Relaxed structures: GaAl3O6

In GaAl3O6, every Ga atom was replaced by Sc, In or Lu. Each began in the structure of GaAl3O6, and the atoms and the lattice relaxed within its symmetry.

LuAl3O6 (R3), held on the lattice of GaAl3O6, relaxed in PBEsol (VASP):
{"group": "R3", "cell": {"a": 4.832, "c": 13.121}, "sites": [["Al", "3a", 0, 0, 0.1498], ["Al", "3a", 0, 0, 0.3541], ["Al", "3a", 0, 0, 0.8454], ["Lu", "3a", 0, 0, 0.6262], ["O", "9b", 0.0242, 0.3434, 0.4232], ["O", "9b", 0.0861, 0.734, 0.9183]]}
